Tetragonal Ti2Au4Ni2B from first principles

This crystal was modelled from Ti2Rh4Ni2B (I4/mmm) by replacing Rh by Au.

r2SCAN: meta-GGA DFT (our DFT code), gave the structure
HSE06: hybrid DFT (our DFT code), relaxed for itself
PBEsol: plane-wave DFT (our DFT code), relaxed for itself

Computing times, on virtual CPUs of a shared AMD EPYC server
Method | k-points | One run
r2SCAN (our DFT code) | 8×8×8 | 2.7 min on 1 CPU
r2SCAN (VASP) | 8×8×8 | not given
PBEsol (our DFT code) | 8×8×8 | 77 s on 1 CPU
rMS-RPBEl (VASP) | 8×8×8 | not given
r2SCAN+rVV10 (our DFT code) | 8×8×8 | 2.3 min on 2 CPUs
HSE06 (our DFT code) | 8×8×8 | 1.7 min on 16 CPUs
HISS (our DFT code) | 8×8×8 | 3 min on 16 CPUs
PBEsol+DMFT (w2dynamics) | 8×8×8 | not given
One run is the wall time to compute the 9-atom cell from scratch, at fixed geometry with those k-points, plus any analysis of its bands, orbitals and charges, which differs between methods. DMFT's k-points and times are for primitive cells, which can have fewer atoms, and one run covers its bands and all the iterations of its loop.

A machine-learned potential finds that this structure, once disturbed, distorts and gains at least 103 meV per atom. r2SCAN tends to overstate a metal's moments. HSE06 tends to make a metal's bands too wide and its moments too large, so a GGA is often nearer to measurement. The density of states is a broadened average over interpolated bands, and can be 20% or more from the value at the Fermi level itself. Bulk Ti2Au4Ni2B was computed with parallel spins. At its relaxed geometry under PBEsol, one antiparallel start ends within 15 meV per magnetic atom, so the true order is left open. That test may not hold for r2SCAN, which finds much larger moments.

data_Ti2Au4Ni2B
_symmetry_space_group_name_H-M 'I4/mmm'
_symmetry_Int_Tables_number 139
_cell_length_a 6.015
_cell_length_b 6.015
_cell_length_c 7.374
_cell_angle_alpha 90
_cell_angle_beta 90
_cell_angle_gamma 90
loop_
_atom_site_label
_atom_site_fract_x
_atom_site_fract_y
_atom_site_fract_z
B1 0 0 0
Ti1 0 0.5 0.25
Ni1 0 0 0.2611
Au1 0.2588 0.2588 0

Formation energy (eV/atom): r2SCAN gives −0.035, HSE06 gives −0.035, PBEsol gives −0.057
Spin moment per atom (μB): r2SCAN gives 0.42, HSE06 gives 0.50, PBEsol gives 0.15
Volume per atom (Å³): r2SCAN gives 14.82, HSE06 gives 14.93, PBEsol gives 14.41
Density of states at E_F (states/eV per atom): r2SCAN gives 0.89, HSE06 gives 0.45, PBEsol gives 1.23
Highest phonon at Γ (cm⁻¹): PBEsol gives 639

It has no band gap in r2SCAN, and the states at the Fermi level are mainly Ti d and Ni d. It has none in HSE06 or HISS either. Dynamical mean-field theory (PBEsol+DMFT in w2dynamics; U = 8.5 eV and J = 0.93 eV on Ni d; U = 3.7 eV and J = 0.57 eV on Ti d) describes the paramagnet at 600 K. Such results depend on U and J. The paramagnet is a Fermi liquid. It has a mass enhancement of 1.6 and unscreened d moments of up to 0.7 μB.

At 0 K, PBEsol finds it unstable, with imaginary vibration at the zone centre (down to 61i cm⁻¹).